Relaxed structures: Pt2CuAl

In Pt2CuAl, every Pt atom was replaced by Rh or Ir. Each began in the structure of Pt2CuAl, and the atoms and the lattice relaxed within its symmetry.

Rh2CuAl (P4/mmm), relaxed in LDA (VASP):
{"group": "P4/mmm", "cell": {"a": 4.135, "c": 2.934}, "sites": [["Al", "1a", 0, 0, 0], ["Cu", "1c", 0.5, 0.5, 0], ["Rh", "2e", 0, 0.5, 0.5]]}

Ir2CuAl (P4/mmm), relaxed in LDA (VASP):
{"group": "P4/mmm", "cell": {"a": 4.172, "c": 2.949}, "sites": [["Al", "1a", 0, 0, 0], ["Cu", "1c", 0.5, 0.5, 0], ["Ir", "2e", 0, 0.5, 0.5]]}

Rh2CuAl (P4/mmm), held on the lattice of Pt2CuAl, relaxed in PBEsol (Quantum ESPRESSO):
{"group": "P4/mmm", "cell": {"a": 3.94, "c": 3.496}, "sites": [["Al", "1a", 0, 0, 0], ["Cu", "1c", 0.5, 0.5, 0], ["Rh", "2e", 0, 0.5, 0.5]]}

Rh2CuAl (P4/mmm), held on the lattice of Pt2CuAl, relaxed in LDA (VASP):
{"group": "P4/mmm", "cell": {"a": 3.926, "c": 3.472}, "sites": [["Al", "1a", 0, 0, 0], ["Cu", "1c", 0.5, 0.5, 0], ["Rh", "2e", 0, 0.5, 0.5]]}
